Relaxed structures: SrAu8Ag3

In SrAu8Ag3, one Ag atom in 9 (next to 3 Ag, 12 Au and 1 Sr) was replaced by Li or Zn. All runs used one cell of 36 atoms, in which the atoms and the lattice relaxed.

SrAu8Ag3 (Cm), relaxed in PBEsol:
{"group": "Cm", "cell": {"a": 9.46, "b": 5.456, "c": 9.519, "beta": 109.59}, "sites": [["Ag", "2a", 0.002, 0.5, 0.5086], ["Ag", "2a", 0.3696, 0.5, 0.6072], ["Ag", "2a", 0.3952, 0, 0.1824], ["Au", "2a", 0.186, 0, 0.5586], ["Au", "2a", 0.1864, 0.5, 0.0594], ["Au", "2a", 0.4338, 0, 0.8031], ["Au", "2a", 0.4378, 0.5, 0.3134], ["Au", "4b", 0.1823, 0.2511, 0.8015], ["Au", "4b", 0.19, 0.2514, 0.3148], ["Sr", "2a", 0.4991, 0.5, 0.998]]}

Li substituting for Ag (next to 3 Ag, 12 Au and 1 Sr) in SrAu8Ag3 (Cm), 1 in 9, relaxed in r2SCAN:
36
Lattice="0.0042 -9.5554 -0.0152 -8.2773 -4.7741 0.0152 2.7855 -1.6082 -9.0847" pbc="T T T"
Au -5.497 -9.564 -8.547
Au 0.032 -9.569 -8.542
Au -2.732 -4.794 -8.526
Ag -5.485 -12.766 -7.402
Ag -2.718 -7.973 -7.402
Ag 0.025 -3.199 -7.39
Au -4.12 -10.359 -6.254
Au -2.732 -12.763 -6.22
Au -1.344 -10.359 -6.22
Au 1.402 -10.372 -6.238
Au -5.486 -7.988 -6.224
Au 0.038 -7.987 -6.226
Au -4.099 -5.589 -6.211
Au -1.352 -5.579 -6.223
Au 1.421 -5.586 -6.239
Ag -5.511 -12.826 -4.453
Ag -2.679 -7.92 -4.453
Ag -0.077 -3.14 -4.449
Au -2.786 -11.129 -4.015
Au -5.491 -6.405 -3.998
Au 0.048 -6.374 -4.013
Li -5.494 -9.565 -3.735
Ag 0.021 -9.566 -3.578
Ag -2.741 -4.786 -3.562
Au -6.894 -11.94 -1.773
Au -4.153 -11.941 -1.805
Au -2.766 -9.539 -1.805
Au -6.912 -7.165 -1.804
Au -4.137 -7.165 -1.773
Au -1.386 -7.162 -1.809
Au -5.526 -4.769 -1.794
Au -0.004 -4.764 -1.82
Au -1.386 -2.384 -1.799
Sr -5.515 -9.553 -0.01
Sr 0.001 -9.552 -0.03
Sr -2.762 -4.775 -0.015

Li substituting for Ag (next to 3 Ag, 12 Au and 1 Sr) in SrAu8Ag3 (Cm), 1 in 9, relaxed in PBEsol:
36
Lattice="0.0047 -9.4602 -0.0113 -8.1951 -4.7261 0.0113 2.7518 -1.5888 -8.983" pbc="T T T"
Au -5.448 -9.464 -8.455
Au 0.026 -9.471 -8.444
Au -2.71 -4.742 -8.433
Ag -5.438 -12.634 -7.33
Ag -2.698 -7.889 -7.33
Ag 0.016 -3.162 -7.324
Au -4.085 -10.251 -6.183
Au 1.381 -10.263 -6.16
Au -5.44 -7.903 -6.16
Au 0.03 -7.905 -6.155
Au 1.399 -5.527 -6.171
Au -2.711 -12.632 -6.148
Au -1.336 -10.251 -6.148
Au -4.065 -5.528 -6.144
Au -1.347 -5.519 -6.149
Ag -5.455 -12.691 -4.414
Ag -2.657 -7.845 -4.414
Ag -0.07 -3.112 -4.415
Au -2.755 -11.019 -3.968
Au -5.439 -6.331 -3.955
Au 0.038 -6.314 -3.966
Li -5.448 -9.465 -3.671
Ag 0.019 -9.469 -3.527
Ag -2.715 -4.737 -3.516
Au -6.824 -11.825 -1.755
Au -4.106 -11.825 -1.78
Au -2.732 -9.447 -1.78
Au -6.841 -7.092 -1.784
Au -4.092 -7.093 -1.755
Au -1.371 -7.094 -1.784
Au -5.468 -4.72 -1.773
Au -0.005 -4.718 -1.795
Au -1.368 -2.363 -1.784
Sr -5.46 -9.458 -0.003
Sr 0.003 -9.457 -0.023
Sr -2.734 -4.729 -0.012

Zn substituting for Ag (next to 3 Ag, 12 Au and 1 Sr) in SrAu8Ag3 (Cm), 1 in 9, relaxed in r2SCAN:
36
Lattice="-0.0157 -9.5561 -0.0218 -8.3054 -4.7916 0.0124 2.7888 -1.6089 -9.0872" pbc="T T T"
Sr -0.007 -6.396 -9.072
Au -5.579 -9.566 -8.551
Au -0.041 -9.593 -8.532
Au -2.772 -4.844 -8.492
Ag -2.76 -7.98 -7.467
Ag -5.552 -12.8 -7.403
Ag -0.028 -3.212 -7.411
Au -4.195 -10.392 -6.291
Au 1.346 -10.397 -6.251
Au -2.809 -12.784 -6.227
Au -1.413 -10.378 -6.211
Au -5.573 -8.022 -6.217
Au 0.019 -8.008 -6.218
Au -4.15 -5.629 -6.192
Au -1.388 -5.583 -6.178
Au 1.376 -5.6 -6.241
Ag -2.423 -7.87 -4.521
Ag -0.169 -3.218 -4.452
Ag -5.634 -12.874 -4.441
Au -2.916 -11.157 -4.014
Au -5.575 -6.432 -3.982
Au 0.057 -6.395 -3.981
Zn -4.754 -9.08 -3.833
Ag 0.004 -9.651 -3.588
Ag -2.847 -4.747 -3.553
Au -2.835 -9.552 -1.8
Au -6.997 -7.165 -1.777
Au -1.442 -7.164 -1.791
Au -5.575 -4.783 -1.783
Au -0.074 -4.773 -1.792
Au -1.426 -2.385 -1.823
Au -6.981 -11.975 -1.711
Au -4.206 -11.983 -1.749
Au -4.208 -7.175 -1.741
Sr -5.598 -9.581 -0.037
Sr -0.059 -9.555 -0.021

Zn substituting for Ag (next to 3 Ag, 12 Au and 1 Sr) in SrAu8Ag3 (Cm), 1 in 9, relaxed in PBEsol:
36
Lattice="-0.0125 -9.4596 -0.0137 -8.2154 -4.7407 0.0108 2.7537 -1.586 -8.9856" pbc="T T T"
Sr 2.706 -11.047 -8.996
Sr -0.01 -6.323 -8.967
Au -5.517 -9.469 -8.447
Au -0.038 -9.484 -8.434
Au -2.742 -4.783 -8.403
Ag -2.735 -7.891 -7.395
Ag -5.495 -12.655 -7.334
Ag -0.024 -3.171 -7.342
Au -2.778 -12.645 -6.157
Au -4.143 -10.273 -6.203
Au 1.331 -10.276 -6.171
Au -5.508 -7.925 -6.151
Au -1.394 -10.261 -6.137
Au 0.005 -7.915 -6.145
Au -4.105 -5.557 -6.12
Au -1.373 -5.513 -6.109
Au 1.366 -5.535 -6.149
Ag -2.478 -7.762 -4.473
Ag -5.57 -12.746 -4.402
Ag -0.157 -3.166 -4.412
Au -2.852 -11.051 -3.962
Au -5.52 -6.352 -3.939
Au 0.036 -6.335 -3.932
Zn -4.778 -9.043 -3.755
Ag -0.012 -9.527 -3.532
Ag -2.797 -4.7 -3.505
Au -2.788 -9.46 -1.771
Au -6.908 -7.101 -1.752
Au -1.419 -7.099 -1.765
Au -5.51 -4.736 -1.759
Au -0.066 -4.73 -1.763
Au -1.402 -2.368 -1.792
Au -6.898 -11.856 -1.696
Au -4.157 -11.858 -1.734
Au -4.15 -7.104 -1.734
Sr -5.527 -9.483 -0.025
